Relaxed structures: TiV2

In TiV2, one Ti atom in 8 was replaced by Nb, Ta or W. All runs used one cell of 24 atoms, in which the atoms and the lattice relaxed.

TiV2 (Fd-3m), relaxed in PBEsol (VASP):
{"group": "Fd-3m", "origin": 2, "cell": {"a": 7.02}, "sites": [["Ti", "8a", 0.125, 0.125, 0.125], ["V", "16d", 0, 0, 0.5]]}

Nb substituting for Ti in TiV2 (Fd-3m), 1 in 8, relaxed in r2SCAN (VASP):
{"group": "P-43m", "cell": {"a": 7.092}, "sites": [["Nb", "1a", 0, 0, 0], ["Ti", "3c", 0, 0.5, 0.5], ["Ti", "4e", 0.2487, 0.2487, 0.2487], ["V", "4e", 0.3756, 0.3756, 0.6244], ["V", "12i", 0.1275, 0.1275, 0.6204]]}

Nb substituting for Ti in TiV2 (Fd-3m), 1 in 8, relaxed in PBEsol (VASP):
{"group": "P-43m", "cell": {"a": 7.021}, "sites": [["Nb", "1a", 0, 0, 0], ["Ti", "3c", 0, 0.5, 0.5], ["Ti", "4e", 0.2493, 0.2493, 0.2493], ["V", "4e", 0.3753, 0.3753, 0.6247], ["V", "12i", 0.1266, 0.1266, 0.6219]]}

Ta substituting for Ti in TiV2 (Fd-3m), 1 in 8, relaxed in r2SCAN (VASP):
{"group": "P-43m", "cell": {"a": 7.091}, "sites": [["Ta", "1a", 0, 0, 0], ["Ti", "3c", 0, 0.5, 0.5], ["Ti", "4e", 0.2486, 0.2486, 0.2486], ["V", "4e", 0.3754, 0.3754, 0.6246], ["V", "12i", 0.1255, 0.1255, 0.6245]]}

Ta substituting for Ti in TiV2 (Fd-3m), 1 in 8, relaxed in PBEsol (VASP):
{"group": "P-43m", "cell": {"a": 7.021}, "sites": [["Ta", "1a", 0, 0, 0], ["Ti", "3c", 0, 0.5, 0.5], ["Ti", "4e", 0.2491, 0.2491, 0.2491], ["V", "4e", 0.3753, 0.3753, 0.6247], ["V", "12i", 0.1255, 0.1255, 0.6242]]}

W substituting for Ti in TiV2 (Fd-3m), 1 in 8, relaxed in r2SCAN (VASP):
{"group": "P-43m", "cell": {"a": 7.07}, "sites": [["Ti", "3c", 0, 0.5, 0.5], ["Ti", "4e", 0.2479, 0.2479, 0.2479], ["V", "4e", 0.3747, 0.3747, 0.6253], ["V", "12i", 0.1232, 0.1232, 0.628], ["W", "1a", 0, 0, 0]]}

W substituting for Ti in TiV2 (Fd-3m), 1 in 8, relaxed in PBEsol (VASP):
{"group": "P-43m", "cell": {"a": 7.002}, "sites": [["Ti", "3c", 0, 0.5, 0.5], ["Ti", "4e", 0.2479, 0.2479, 0.2479], ["V", "4e", 0.3747, 0.3747, 0.6253], ["V", "12i", 0.1237, 0.1237, 0.6271], ["W", "1a", 0, 0, 0]]}
